Crystal record: Hg4Zn6SeSTe8 (Cm)

Hg4Zn6SeSTe8 was derived from Hg2Zn3SeTe4 (R3m; itself made from ZnTe by substitution) by replacing 50% of the Se by S in an ordered pattern.

Structure relaxed by r2SCAN in the program VASP. Also run on that structure: the hybrid HSE06 (VASP). Relaxed separately: PBEsol (VASP).

Computing times, on virtual CPUs of a shared AMD EPYC server
Method | k-points | One run
r2SCAN (VASP) | 5×3×5 | 7.7 min on 16 CPUs
PBEsol (VASP) | 5×3×5 | 3.2 min on 8 CPUs
mBEEF (VASP) | 5×3×5 | 7.1 min on 16 CPUs
HSE06 (VASP) | 3×2×3 | 20 min on 16 CPUs
One run is the wall time to compute the 20-atom cell from scratch, at fixed geometry with those k-points, plus any analysis of its bands, orbitals and charges, which differs between methods.

Spin-orbit coupling is left out of the properties listed below, though the crystal holds Hg and Te. The formation energy's elemental references include the S8 molecule.

The crystal is monoclinic (Cm). Its primitive cell in POSCAR format:
Hg4Zn6SeSTe8
1.0
-4.3846 0 0
0 -7.5825 -0.0046
2.1923 1.2745 17.861
Zn S Se Te Hg
6 1 1 8 4
Direct
0.4469 0.1502 0.8937
0.9454 0.6497 0.8909
0.2521 0.7514 0.5043
0.7543 0.2508 0.5087
0.1555 0.0515 0.3111
0.6554 0.55 0.3109
0.8194 0.2739 0.6388
0.3202 0.7726 0.6405
0.923 0.977 0.846
0.4224 0.4733 0.8447
0.2295 0.0779 0.4591
0.7292 0.5748 0.4584
0.6317 0.876 0.2634
0.1314 0.3764 0.2628
0.0195 0.6734 0.039
0.5205 0.173 0.041
0.8438 0.9574 0.6876
0.3432 0.4386 0.6863
0.5533 0.8496 0.1066
0.0531 0.3524 0.1062

At 0 K, the machine-learned potential PET-MAD-S 1.6 finds no imaginary vibration in a supercell of 40 atoms.

Method | Band gap (eV) | Formation energy (eV/atom) | Volume per atom (Å³)
r2SCAN | 0.00 | −0.422 | 29.69
HSE06 | 0.43 | n/a | n/a
PBEsol | 0.00 | −0.305 | 29.01

It has no band gap in r2SCAN.